Relaxed structures: WMo3Se2Te6

One point defect at a time was put into WMo3Se2Te6: Mo vacancy (site 1 of 3); Se-on-Te antisite (site 5 of 6). The perfect cell has 36 atoms. Its lattice was held, and the atoms relaxed.

WMo3Se2Te6 (P3m1), relaxed in r2SCAN+rVV10:
{"group": "P3m1", "cell": {"a": 3.479, "c": 27.854}, "sites": [["Mo", "1b", "1/3", "2/3", 0.8706], ["Mo", "1c", "2/3", "1/3", 0.1294], ["Mo", "1c", "2/3", "1/3", 0.6286], ["Se", "1b", "1/3", "2/3", 0.1864], ["Se", "1c", "2/3", "1/3", 0.8136], ["Te", "1b", "1/3", "2/3", 0.0637], ["Te", "1b", "1/3", "2/3", 0.5633], ["Te", "1b", "1/3", "2/3", 0.6939], ["Te", "1c", "2/3", "1/3", 0.306], ["Te", "1c", "2/3", "1/3", 0.4369], ["Te", "1c", "2/3", "1/3", 0.9363], ["W", "1b", "1/3", "2/3", 0.3714]]}

A neutral Mo vacancy (site 1 of 3) in WMo3Se2Te6 (P3m1), 36-atom cell, relaxed in r2SCAN+rVV10:
{"group": "P31m", "cell": {"a": 6.026, "c": 27.854}, "sites": [["Mo", "2b", "1/3", "2/3", 0.1386], ["Mo", "3c", 0, 0.6651, 0.3696], ["Mo", "3c", 0, 0.6668, 0.8694], ["Se", "1a", 0, 0, 0.8126], ["Se", "2b", "1/3", "2/3", 0.8126], ["Se", "3c", 0, 0.6646, 0.1882], ["Te", "1a", 0, 0, 0.3049], ["Te", "1a", 0, 0, 0.4347], ["Te", "1a", 0, 0, 0.9356], ["Te", "2b", "1/3", "2/3", 0.3041], ["Te", "2b", "1/3", "2/3", 0.435], ["Te", "2b", "1/3", "2/3", 0.9352], ["Te", "3c", 0, 0.6421, 0.0667], ["Te", "3c", 0, 0.6667, 0.6933], ["Te", "3c", 0, 0.6667, 0.5623], ["W", "1a", 0, 0, 0.6278], ["W", "2b", "1/3", "2/3", 0.6278]]}

A neutral Mo vacancy (site 1 of 3) in WMo3Se2Te6 (P3m1), 36-atom cell, relaxed in rVV10:
{"group": "P31m", "cell": {"a": 6.125, "c": 27.93}, "sites": [["Mo", "2b", "1/3", "2/3", 0.1378], ["Mo", "3c", 0, 0.6652, 0.3698], ["Mo", "3c", 0, 0.6667, 0.8693], ["Se", "1a", 0, 0, 0.8118], ["Se", "2b", "1/3", "2/3", 0.8117], ["Se", "3c", 0, 0.6647, 0.1881], ["Te", "1a", 0, 0, 0.3041], ["Te", "1a", 0, 0, 0.4358], ["Te", "1a", 0, 0, 0.9364], ["Te", "2b", "1/3", "2/3", 0.3035], ["Te", "2b", "1/3", "2/3", 0.4361], ["Te", "2b", "1/3", "2/3", 0.936], ["Te", "3c", 0, 0.6491, 0.0654], ["Te", "3c", 0, 0.6667, 0.6947], ["Te", "3c", 0, 0.6667, 0.5618], ["W", "1a", 0, 0, 0.6283], ["W", "2b", "1/3", "2/3", 0.6283]]}

A neutral Se-on-Te antisite (site 5 of 6) in WMo3Se2Te6 (P3m1), 36-atom cell, relaxed in r2SCAN+rVV10:
{"group": "P31m", "cell": {"a": 6.026, "c": 27.854}, "sites": [["Mo", "1a", 0, 0, 0.372], ["Mo", "1a", 0, 0, 0.8698], ["Mo", "2b", "1/3", "2/3", 0.3719], ["Mo", "2b", "1/3", "2/3", 0.8696], ["Mo", "3c", 0, 0.3333, 0.1293], ["Se", "1a", 0, 0, 0.1863], ["Se", "1a", 0, 0, 0.6884], ["Se", "2b", "1/3", "2/3", 0.1863], ["Se", "3c", 0, 0.3327, 0.8126], ["Te", "1a", 0, 0, 0.0636], ["Te", "1a", 0, 0, 0.5623], ["Te", "2b", "1/3", "2/3", 0.0636], ["Te", "2b", "1/3", "2/3", 0.5657], ["Te", "2b", "1/3", "2/3", 0.695], ["Te", "3c", 0, 0.3332, 0.3066], ["Te", "3c", 0, 0.3336, 0.9353], ["Te", "3c", 0, 0.3336, 0.4372], ["W", "3c", 0, 0.3228, 0.6302]]}

A neutral Se-on-Te antisite (site 5 of 6) in WMo3Se2Te6 (P3m1), 36-atom cell, relaxed in rVV10:
{"group": "P31m", "cell": {"a": 6.125, "c": 27.93}, "sites": [["Mo", "1a", 0, 0, 0.3718], ["Mo", "1a", 0, 0, 0.8697], ["Mo", "2b", "1/3", "2/3", 0.3718], ["Mo", "2b", "1/3", "2/3", 0.8695], ["Mo", "3c", 0, "1/3", 0.1293], ["Se", "1a", 0, 0, 0.1871], ["Se", "1a", 0, 0, 0.6897], ["Se", "2b", "1/3", "2/3", 0.1871], ["Se", "3c", 0, 0.3326, 0.8117], ["Te", "1a", 0, 0, 0.0626], ["Te", "1a", 0, 0, 0.5615], ["Te", "2b", "1/3", "2/3", 0.0626], ["Te", "2b", "1/3", "2/3", 0.5651], ["Te", "2b", "1/3", "2/3", 0.6962], ["Te", "3c", 0, 0.3332, 0.3056], ["Te", "3c", 0, 0.3336, 0.9361], ["Te", "3c", 0, 0.3337, 0.438], ["W", "3c", 0, 0.3226, 0.6304]]}
